Crystal record: K2PbTa2O7 (I4/mmm)

K2PbTa2O7 was modelled from K2SrTa2O7 (I4/mmm) by replacing Sr by Pb.

We optimised the atoms and lattice with plane-wave HSE06 in our DFT code, keeping the symmetry. For comparison we relaxed it with r2SCAN (our DFT code) and the machine-learned potential SevenNet-0.

Computing times, on virtual CPUs of a shared AMD EPYC server
Method | k-points | One run
HSE06 (our DFT code) | 6×6×6 | 42 s on 6 CPUs
r2SCAN (our DFT code) | 6×6×6 | 56 s on 1 CPU
r2SCAN+rVV10 (VASP) | 6×6×6 | not given
HLE17 (VASP) | 6×6×6 | not given
DD-RSH-CAM (our DFT code) | 4×4×4 | 49 s on 2 CPUs
SevenNet-0 | n/a | under 1 s on 1 CPU
One run is the wall time to compute the 12-atom cell from scratch, at fixed geometry with those k-points, plus any analysis of its bands, orbitals and charges, which differs between methods. One run of DD-RSH-CAM (our DFT code) leaves out the run for its permittivity.

Spin-orbit coupling is left out of the properties listed below, though the crystal holds Pb.

Property | HSE06 | r2SCAN | SevenNet-0
Band gap (eV) | 3.43 | 2.56 | n/a
Formation energy (eV/atom) | −2.434 | −2.613 | −2.424
Volume per atom (Å³) | 14.52 | 14.49 | 14.94
Bulk modulus (GPa) | n/a | n/a | 98
Harmonic-mean electron mass (m_e) | 0.466 | 0.484 | n/a
Harmonic-mean hole mass (m_e) | 0.88 | 1.08 | n/a

In HSE06 the gap is indirect. The hybrid DD-RSH-CAM in our DFT code disagrees on the band gap, giving 4.49 eV. LDA in our DFT code disagrees on the bulk modulus, giving 124 GPa.

At 0 K, PBEsol in our DFT code finds it unstable, with imaginary vibration at the zone centre (down to 68i cm⁻¹).

data_K2PbTa2O7
_symmetry_space_group_name_H-M 'I4/mmm'
_symmetry_Int_Tables_number 139
_cell_length_a 3.987
_cell_length_b 3.987
_cell_length_c 21.928
_cell_angle_alpha 90
_cell_angle_beta 90
_cell_angle_gamma 90
loop_
_atom_site_label
_atom_site_fract_x
_atom_site_fract_y
_atom_site_fract_z
O1 0 0 0.5
O2 0 0 0.3189
O3 0 0.5 0.0893
K1 0 0 0.1933
Pb1 0 0 0
Ta1 0 0 0.4029

Ta has 6 O at 1.84 to 2.13 Å.